Relaxed structures: Zn3WN4

The amount of P in Zn3WN4 was varied, by putting it in place of one N atom (site 3 of 3) in cells of 32 and 16 atoms. In each cell the atoms and the lattice relaxed.

Zn3WN4 (Pmn21), relaxed in HSE06 (our DFT code):
{"group": "Pmn2_1", "cell": {"a": 6.539, "b": 5.658, "c": 5.316}, "sites": [["N", "2a", 0, 0.1715, 0.8479], ["N", "2a", 0, 0.8593, 0.3848], ["N", "4b", 0.2348, 0.3254, 0.3852], ["W", "2a", 0, 0.1701, 0.4998], ["Zn", "2a", 0, 0.8336, 0.999], ["Zn", "4b", 0.2485, 0.6677, 0.4998]]}

Zn3WN4 (Pmn21), relaxed in WC (SIESTA):
{"group": "Pmn2_1", "cell": {"a": 6.508, "b": 5.622, "c": 5.308}, "sites": [["N", "2a", 0, 0.1701, 0.8519], ["N", "2a", 0, 0.8537, 0.3824], ["N", "4b", 0.2377, 0.3269, 0.3828], ["W", "2a", 0, 0.1691, 0.4997], ["Zn", "2a", 0, 0.8319, 0.0004], ["Zn", "4b", 0.2493, 0.6671, 0.5008]]}

P substituting for N (site 3 of 3) in Zn3WN4 (Pmn21), 6.25% P, relaxed in HSE06 (our DFT code):
32
Lattice="-0.0062 5.7279 5.379 -0.0108 -5.7281 5.3792 6.608 0.0026 5.3687" pbc="T T T"
N 1.764 -1.811 4.692
N 3.34 0.792 4.816
Zn 1.66 -3.82 5.099
Zn 1.657 1.904 5.323
Zn -0.003 -1.005 5.382
W 3.305 -0.98 5.377
N 3.288 -0.956 7.231
N 3.363 4.717 7.239
P 1.683 -3.786 7.401
N 1.547 1.884 7.425
N 6.534 -0.847 7.467
N 5.008 1.85 7.469
W -0.003 0.997 8.031
Zn 3.267 0.958 8.016
Zn 1.643 3.864 8.009
Zn 4.887 -1.939 8.082
Zn 4.996 3.795 8.083
Zn 3.513 -4.92 8.167
Zn 1.606 -1.65 8.187
W 6.439 0.873 8.152
N 6.561 -4.759 9.873
N 6.541 0.938 9.993
N 4.824 -1.898 10.141
N 3.322 0.761 10.087
N 4.839 3.865 10.146
N 1.722 -1.816 10.223
Zn 4.958 -3.827 10.784
W 3.307 -0.977 10.765
Zn 4.896 1.907 10.762
Zn 6.566 4.808 10.78
N 6.553 -0.762 12.8
N 5.086 1.883 12.802

P substituting for N (site 3 of 3) in Zn3WN4 (Pmn21), 6.25% P, relaxed in PBEsol (our DFT code):
32
Lattice="-0.0067 5.6756 5.3571 -0.0077 -5.6766 5.3583 6.5497 0 5.3488" pbc="T T T"
N 1.728 -1.807 4.665
N 3.309 0.806 4.786
Zn 1.639 -3.787 5.085
Zn 1.638 1.884 5.307
Zn -0.004 -1.001 5.361
W 3.277 -0.974 5.354
N 3.263 -0.945 7.22
N 3.332 4.675 7.225
P 1.682 -3.749 7.367
N 6.483 -0.868 7.423
N 4.948 1.847 7.426
N 1.555 1.878 7.381
W 0.001 0.985 7.997
Zn 3.239 0.957 7.995
Zn 1.629 3.827 7.98
Zn 3.492 -4.875 8.144
Zn 4.849 -1.918 8.057
W 6.384 0.861 8.122
Zn 4.952 3.757 8.057
Zn 1.593 -1.632 8.162
N 6.501 -4.727 9.852
N 3.294 0.778 10.04
N 6.491 0.927 9.978
N 4.802 -1.893 10.091
N 4.816 3.816 10.094
N 1.688 -1.814 10.171
W 3.279 -0.969 10.72
Zn 4.86 1.889 10.723
Zn 6.505 4.755 10.746
Zn 4.92 -3.794 10.752
N 6.494 -0.783 12.735
N 5.025 1.876 12.742

P substituting for N (site 3 of 3) in Zn3WN4 (Pmn21), 6.25% P, relaxed in r2SCAN (our DFT code):
32
Lattice="-0.0065 5.7025 5.369 -0.0103 -5.7037 5.3702 6.5815 0.0016 5.3593" pbc="T T T"
N 1.745 -1.81 4.677
N 3.326 0.803 4.8
Zn 1.65 -3.803 5.101
Zn 1.647 1.895 5.319
Zn -0.003 -1.006 5.374
W 3.292 -0.976 5.367
N 3.277 -0.947 7.23
N 3.349 4.697 7.236
P 1.68 -3.769 7.386
N 6.51 -0.862 7.445
N 4.976 1.849 7.447
N 1.552 1.882 7.403
W -0.003 0.991 8.016
Zn 3.253 0.963 8.009
Zn 1.636 3.845 7.996
Zn 4.87 -1.93 8.07
W 6.414 0.867 8.138
Zn 4.975 3.776 8.07
Zn 3.498 -4.893 8.155
Zn 1.601 -1.647 8.173
N 6.536 -4.743 9.867
N 6.519 0.932 9.99
N 4.818 -1.897 10.115
N 3.309 0.773 10.063
N 4.832 3.84 10.121
N 1.704 -1.816 10.196
W 3.294 -0.973 10.745
Zn 4.882 1.899 10.744
Zn 4.941 -3.811 10.77
Zn 6.539 4.778 10.764
N 6.528 -0.776 12.77
N 5.053 1.879 12.773

P substituting for N (site 3 of 3) in Zn3WN4 (Pmn21), 6.25% P, relaxed in WC (SIESTA):
32
Lattice="-0.0086 5.6891 5.3693 -0.0011 -5.6864 5.3665 6.5668 -0.003 5.3619" pbc="T T T"
N 1.735 -1.81 4.672
N 3.315 0.816 4.801
Zn 1.651 -3.794 5.072
Zn 1.636 1.888 5.324
Zn -0.001 -1.005 5.372
W 3.286 -0.973 5.371
N 3.27 -0.943 7.243
N 3.34 4.684 7.246
P 1.69 -3.759 7.371
N 6.503 -0.879 7.441
N 4.965 1.85 7.442
N 1.562 1.886 7.399
W 0 0.989 8.012
Zn 3.251 0.964 8.013
Zn 1.636 3.838 8
Zn 4.858 -1.927 8.072
W 6.409 0.86 8.139
Zn 4.96 3.76 8.078
Zn 3.506 -4.885 8.166
Zn 1.595 -1.634 8.18
N 6.52 -4.742 9.875
N 6.515 0.927 10.004
N 4.821 -1.896 10.11
N 3.308 0.786 10.054
N 4.829 3.828 10.117
N 1.697 -1.817 10.191
W 3.293 -0.967 10.743
Zn 4.878 1.895 10.742
Zn 4.942 -3.799 10.775
Zn 6.526 4.758 10.773
N 6.513 -0.789 12.76
N 5.037 1.88 12.765

P substituting for N (site 3 of 3) in Zn3WN4 (Pmn21), 12.5% P, relaxed in HSE06 (our DFT code):
16
Lattice="0.0283 -0.0013 -5.421 -0.0141 -5.8085 -0.0015 -6.7083 -0.0163 0.0346" pbc="T T T"
Zn -1.691 -3.888 -5.368
W -3.305 -1.007 -5.387
Zn -0.004 -0.997 -5.382
N -3.281 -1.008 -3.531
P -4.987 -3.823 -3.395
N -1.56 -3.921 -3.314
N -0.101 -0.825 -3.315
Zn -1.692 -2 -2.655
Zn -3.165 -4.992 -2.626
W -0.148 -4.907 -2.646
Zn -5.035 -1.642 -2.624
N -0.118 -4.884 -0.805
N -3.292 -5.06 -0.59
N -1.811 -1.935 -0.588
N -4.925 -1.797 -0.58
Zn -5.023 -3.889 -0.35

P substituting for N (site 3 of 3) in Zn3WN4 (Pmn21), 12.5% P, relaxed in PBEsol (our DFT code):
16
Lattice="0.0271 0.0004 -5.3961 -0.0101 -5.7528 0.0004 -6.6398 -0.0117 0.0333" pbc="T T T"
W -3.274 -0.995 -5.364
Zn -0.009 -0.993 -5.353
Zn -1.666 -3.845 -5.335
N -3.246 -0.991 -3.499
P -4.917 -3.777 -3.392
N -1.552 -3.863 -3.31
N -0.098 -0.843 -3.316
Zn -3.119 -4.933 -2.603
W -0.137 -4.861 -2.631
Zn -1.668 -1.975 -2.637
Zn -4.986 -1.619 -2.609
N -0.113 -4.841 -0.773
N -3.259 -4.984 -0.592
N -1.773 -1.925 -0.596
N -4.901 -1.792 -0.586
Zn -4.986 -3.852 -0.353

P substituting for N (site 3 of 3) in Zn3WN4 (Pmn21), 12.5% P, relaxed in r2SCAN (our DFT code):
16
Lattice="0.0285 0.0002 -5.4115 -0.0124 -5.7824 0.0002 -6.6784 -0.0143 0.0349" pbc="T T T"
Zn -1.677 -3.867 -5.356
W -3.289 -1 -5.379
Zn -0.004 -0.998 -5.371
N -3.265 -0.997 -3.514
P -4.957 -3.801 -3.391
N -1.563 -3.895 -3.314
N -0.098 -0.837 -3.318
Zn -3.15 -4.958 -2.617
W -0.143 -4.885 -2.64
Zn -1.68 -1.989 -2.65
Zn -5.013 -1.638 -2.62
N -0.112 -4.862 -0.787
N -3.277 -5.021 -0.594
N -1.789 -1.931 -0.594
N -4.916 -1.795 -0.587
Zn -5.009 -3.871 -0.333

P substituting for N (site 3 of 3) in Zn3WN4 (Pmn21), 12.5% P, relaxed in WC (SIESTA):
16
Lattice="0.0229 -0.0043 -5.4101 0.0016 -5.7667 -0.0046 -6.6446 0.0019 0.0282" pbc="T T T"
Zn -1.659 -3.855 -5.354
W -3.279 -0.996 -5.379
Zn -0.006 -1.001 -5.361
N -3.249 -0.992 -3.506
P -4.916 -3.775 -3.412
N -1.549 -3.87 -3.326
N -0.099 -0.848 -3.325
Zn -3.116 -4.946 -2.616
W -0.125 -4.871 -2.644
Zn -1.672 -1.982 -2.644
Zn -4.992 -1.606 -2.617
N -0.101 -4.854 -0.777
N -3.254 -4.987 -0.602
N -1.77 -1.926 -0.601
N -4.905 -1.792 -0.592
Zn -4.979 -3.856 -0.376
